Crystal record: CoRhAu (P4/nmm)

CoRhAu was derived from FeRhPd (P4/nmm) by replacing Pd by Au, then replacing Fe by Co.

The geometry is from PBEsol (VASP, 500 eV cutoff) under symmetry constraints. Values from the machine-learned potential MACE-MPA-0 follow a separate relaxation.

Computing times, on virtual CPUs of a shared AMD EPYC server
Method | k-points | One run
PBEsol (VASP) | 13×13×3 | not given
rMS-RPBEl (VASP) | 13×13×3 | not given
r2SCAN (VASP) | 13×13×3 | not given
MACE-MPA-0 | n/a | under 1 s on 1 CPU
PBEsol+DMFT (w2dynamics) | 18×18×4 | 10 min on 8 CPUs
One run is the wall time to compute the 6-atom cell from scratch, at fixed geometry with those k-points, plus any analysis of its bands, orbitals and charges, which differs between methods. DMFT's k-points and times are for primitive cells, which can have fewer atoms, and one run covers its bands and all the iterations of its loop.

The anisotropy is the energy with the spins across an axis, as a mean over such directions, less that with them along it. Here that axis is the crystal's main axis of symmetry. It is the spin-orbit part alone, with no dipolar or shape energy, for a perfectly ordered crystal at 0 K, from the magnetic force theorem on a finer k-mesh than the one listed (in the first method, 24×24×6). In tests on 17 metals, PBEsol gave the measured sign for 16, but came within a factor of two for only 10. Bulk CoRhAu was computed with parallel spins. At its relaxed geometry under PBEsol, the lower of two antiparallel starts ends within 15 meV per magnetic atom, so the true order is left open.

Property | PBEsol | MACE-MPA-0
Formation energy (eV/atom) | 0.126 | 0.134
Spin moment per atom (μB) | 0.68 | n/a
Volume per atom (Å³) | 13.77 | 14.68
Magnetocrystalline anisotropy (positive for an easy axis), in meV/atom | −0.022 | n/a

It has no band gap in PBEsol, and the states at the Fermi level are mainly Co d and Rh d. In GPAW, PBEsol gives a magnetocrystalline anisotropy (positive for an easy axis) of −0.064 meV/atom. r2SCAN in the program VASP disagrees on the spin moment per atom, giving 1.01 μB. Dynamical mean-field theory (PBEsol+DMFT in w2dynamics; U = 7.3 eV and J = 0.88 eV on Co d; U = 4.5 eV and J = 0.67 eV on Rh d) describes the paramagnet at 600 K. Such results depend on U and J. The paramagnet is a metal whose quasiparticles are damped, so its mass enhancement is rough. It has a mass enhancement of 2.5 and unscreened d moments of up to 1.2 μB.

At 0 K, MACE-MPA-0 finds no imaginary vibration in a supercell of 24 atoms. In PBEsol it is unstable against its elements.

{"space_group": "P4/nmm (No. 129, origin choice 1)", "abc_angstrom": [2.703, 2.703, 11.313], "angles": [90, 90, 90], "sites": [["Co", "2c", 0.5, 0, 0.2309], ["Rh", "2c", 0, 0.5, 0.0853], ["Au", "2c", 0, 0.5, 0.3993]]}